Relaxed structures: La6SiP2S3

One point defect at a time was put into La6SiP2S3: P vacancy; P-on-S antisite (site 1 of 2); La vacancy (next to 2 P, 3 S and 1 Si). The perfect cell has 36 atoms. Its lattice was held, and the atoms relaxed.

La6SiP2S3 (C2/m), relaxed in r2SCAN:
{"group": "C2/m", "cell": {"a": 18.554, "b": 4.265, "c": 8.507, "beta": 103.1}, "sites": [["La", "4i", 0.0011, 0.5, 0.2491], ["La", "4i", 0.1657, 0, 0.0864], ["La", "4i", 0.168, 0, 0.5796], ["P", "4i", 0.168, 0.5, 0.3356], ["S", "2c", 0, 0, 0.5], ["S", "4i", 0.1672, 0.5, 0.8318], ["Si", "2a", 0, 0, 0]]}

La6SiP2S3 (started in C2/m), relaxed in PBEsol (doubtful: it relaxed to a cell whose proportions differ from the given one's by over 8%):
{"group": "P-1", "cell": {"a": 4.206, "b": 8.369, "c": 9.369, "alpha": 102.56, "beta": 102.97, "gamma": 90.0}, "sites": [["La", "2i", 0.167, 0.0859, 0.3339], ["La", "2i", 0.1676, 0.5809, 0.3352], ["La", "2i", 0.4992, 0.7481, 0.9982], ["P", "2i", 0.3322, 0.6648, 0.6645], ["S", "1c", 0, 0.5, 0], ["S", "2i", 0.333, 0.1678, 0.6662], ["Si", "1a", 0, 0, 0]]}

A neutral P vacancy in La6SiP2S3 (C2/m), 36-atom cell, relaxed in r2SCAN:
35
Lattice="1.926 4.2651 -8.2862 -9.2769 -2.1326 0.0018 -1.926 8.5302 8.2862" pbc="T T T"
P -4.864 4.255 -5.492
La -1.979 4.324 -4.845
S -8.302 2.127 -4.134
La -5.414 2.134 -3.504
La -5.346 6.395 -3.479
P -2.473 6.376 -2.774
La 0.46 6.397 -2.06
La -8.766 -0.002 -2.045
S -5.859 0.01 -1.405
S -5.841 4.257 -1.4
S -5.853 8.53 -1.393
La -2.921 -0.059 -0.666
La -2.916 4.315 -0.654
La -2.909 8.537 -0.723
Si -0.019 0.013 -0.015
Si -0.015 4.252 -0.018
Si -0.003 8.532 0
La -6.363 2.136 0.72
La -6.374 6.396 0.716
La -6.366 10.661 0.722
S -3.425 2.118 1.394
S -3.428 6.399 1.394
S -3.428 10.676 1.395
La -9.736 0 2.067
La -9.725 4.268 2.07
La -9.737 8.527 2.071
P -6.806 4.263 2.779
P -6.796 8.542 2.794
La -3.913 8.48 3.426
La -3.931 4.259 3.492
S -10.238 2.133 4.144
S -0.978 8.533 4.145
La -7.278 6.399 4.796
P -4.395 6.421 5.504
La -1.471 6.399 6.217

A neutral P vacancy in La6SiP2S3 (C2/m), 36-atom cell, relaxed in PBEsol (doubtful: it relaxed to a cell whose proportions differ from the given one's by over 8%):
35
Lattice="1.8809 4.2056 -8.1545 -9.1303 -2.1028 -0.0147 -1.8809 8.4113 8.1545" pbc="T T T"
La -7.705 4.206 -6.114
P -4.796 4.196 -5.42
La -1.943 4.267 -4.783
S -8.171 2.099 -4.081
La -5.349 2.105 -3.45
La -5.276 6.306 -3.424
P -2.436 6.287 -2.729
La -8.618 -0.004 -2.052
La 0.46 6.308 -2.048
S -5.78 0.008 -1.393
S -5.757 4.2 -1.386
S -5.77 8.411 -1.379
La -2.901 -0.06 -0.656
La -2.889 8.42 -0.712
La -2.894 4.256 -0.642
Si -0.02 0.012 -0.014
Si -0.015 4.191 -0.019
Si -0.004 8.414 0.001
La -6.237 2.107 0.691
La -6.25 6.307 0.689
La -6.243 10.511 0.693
S -3.36 2.084 1.366
S -3.366 6.31 1.364
S -3.367 10.532 1.362
La -9.576 4.208 2.043
La -9.59 8.408 2.046
P -6.695 4.204 2.72
P -6.687 8.423 2.736
La -3.853 4.198 3.422
La -3.835 8.36 3.353
S -10.068 2.103 4.063
S -0.955 8.412 4.079
La -7.166 6.309 4.718
P -4.313 6.332 5.412
La -1.428 6.311 6.095

A neutral P-on-S antisite (site 1 of 2) in La6SiP2S3 (C2/m), 36-atom cell, relaxed in r2SCAN:
{"group": "P-1", "cell": {"a": 9.516, "b": 9.519, "c": 12.047, "alpha": 90.15, "beta": 108.29, "gamma": 107.33}, "sites": [["La", "2i", 0.0535, 0.6687, 0.1401], ["La", "2i", 0.0576, 0.6638, 0.6374], ["La", "2i", 0.1669, 0.9978, 0.4159], ["La", "2i", 0.1688, 0.0016, 0.9175], ["La", "2i", 0.2757, 0.336, 0.6966], ["La", "2i", 0.2797, 0.3312, 0.1927], ["La", "2i", 0.3871, 0.6685, 0.4736], ["La", "2i", 0.3919, 0.6673, 0.9711], ["La", "2i", 0.4997, 0.998, 0.7513], ["P", "1d", 0.5, 0, 0], ["P", "2i", 0.0536, 0.664, 0.3894], ["P", "2i", 0.2786, 0.3363, 0.9438], ["P", "2i", 0.3863, 0.6629, 0.7215], ["S", "2i", 0.0546, 0.6643, 0.8877], ["S", "2i", 0.1659, 0.9997, 0.6656], ["S", "2i", 0.2769, 0.3344, 0.4452], ["S", "2i", 0.3896, 0.6645, 0.2224], ["Si", "1f", 0.5, 0, 0.5], ["Si", "2i", 0.166, 0.0001, 0.1675]]}

A neutral P-on-S antisite (site 1 of 2) in La6SiP2S3 (C2/m), 36-atom cell, relaxed in PBEsol (doubtful: it relaxed to a cell whose proportions differ from the given one's by over 8%):
{"group": "P-1", "cell": {"a": 9.366, "b": 9.369, "c": 11.865, "alpha": 90.33, "beta": 108.17, "gamma": 107.16}, "sites": [["La", "2i", 0.0536, 0.6661, 0.1396], ["La", "2i", 0.057, 0.6645, 0.6379], ["La", "2i", 0.1647, 0.9983, 0.4171], ["La", "2i", 0.1695, 0.0012, 0.9163], ["La", "2i", 0.2763, 0.3351, 0.696], ["La", "2i", 0.2799, 0.3339, 0.1934], ["La", "2i", 0.3869, 0.6657, 0.473], ["La", "2i", 0.3909, 0.6666, 0.9714], ["La", "2i", 0.4979, 0.9982, 0.7514], ["P", "1d", 0.5, 0, 0], ["P", "2i", 0.0541, 0.6645, 0.3893], ["P", "2i", 0.2782, 0.3356, 0.9439], ["P", "2i", 0.3868, 0.6634, 0.7215], ["S", "2i", 0.0548, 0.6652, 0.8881], ["S", "2i", 0.1663, 0.9996, 0.6661], ["S", "2i", 0.2771, 0.3336, 0.445], ["S", "2i", 0.3896, 0.6655, 0.2225], ["Si", "1f", 0.5, 0, 0.5], ["Si", "2i", 0.1661, 0.0001, 0.1675]]}

A neutral La vacancy (next to 2 P, 3 S and 1 Si) in La6SiP2S3 (C2/m), 36-atom cell, relaxed in r2SCAN:
35
Lattice="1.926 4.2651 -8.2862 -9.2769 -2.1326 0.0018 -1.926 8.5302 8.2862" pbc="T T T"
P -4.886 4.354 -5.465
La -2.029 4.237 -4.843
S 0.963 4.276 -4.158
La -5.32 2.137 -3.581
La -5.354 6.398 -3.482
P -2.466 2.14 -2.791
P -2.461 6.397 -2.772
La 0.475 2.113 -2.051
La 0.453 6.401 -2.07
La -8.799 8.552 -2.03
S -5.837 0.145 -1.51
S -5.828 8.421 -1.451
S -5.854 4.259 -1.388
La -2.965 -0.035 -0.684
La -2.913 4.263 -0.729
La -2.938 8.557 -0.677
Si -0.113 0.014 -0.045
Si -0.005 4.269 -0.002
Si 0.001 8.524 -0.003
La -6.373 2.089 0.7
La -6.368 6.444 0.742
S -3.439 2.139 1.4
S -3.43 6.4 1.397
S -3.299 10.644 1.451
La -9.7 -0.016 2.04
La -9.737 4.264 2.07
La -9.676 8.557 2.056
P -6.812 4.273 2.777
P -6.81 8.409 2.884
La -3.935 4.265 3.496
La -3.954 8.55 3.465
S -0.984 4.266 4.138
S -0.965 8.524 4.155
La -7.296 6.388 4.897
P -4.395 6.385 5.52

A neutral La vacancy (next to 2 P, 3 S and 1 Si) in La6SiP2S3 (C2/m), 36-atom cell, relaxed in PBEsol (doubtful: it relaxed to a cell whose proportions differ from the given one's by over 8%):
35
Lattice="1.8809 4.2056 -8.1545 -9.1303 -2.1028 -0.0147 -1.8809 8.4113 8.1545" pbc="T T T"
La -7.681 4.201 -6.127
P -4.824 4.281 -5.407
La -1.995 4.18 -4.773
S 0.941 4.215 -4.092
La -5.25 2.109 -3.518
La -5.286 6.306 -3.434
P -2.424 2.106 -2.741
P -2.429 6.308 -2.73
La -8.653 -0.005 -2.065
La 0.449 6.31 -2.061
S -5.744 0.128 -1.479
S -5.772 4.199 -1.377
S -5.749 8.313 -1.43
La -2.931 -0.032 -0.676
La -2.894 4.205 -0.716
La -2.918 8.437 -0.672
Si -0.079 0.016 -0.038
Si -0.005 4.207 -0.001
Si -0.002 8.408 -0.006
La -6.248 2.068 0.676
La -6.247 6.345 0.712
S -3.373 2.106 1.368
S -3.37 6.312 1.366
S -3.249 10.499 1.412
La -9.593 4.207 2.044
La -9.532 8.426 2.04
P -6.706 4.213 2.718
P -6.699 8.301 2.813
La -3.861 4.206 3.423
La -3.871 8.429 3.398
S -0.959 4.206 4.073
S -10.072 6.307 4.073
La -7.177 6.297 4.811
P -4.309 6.3 5.431
La -10.534 4.217 6.103
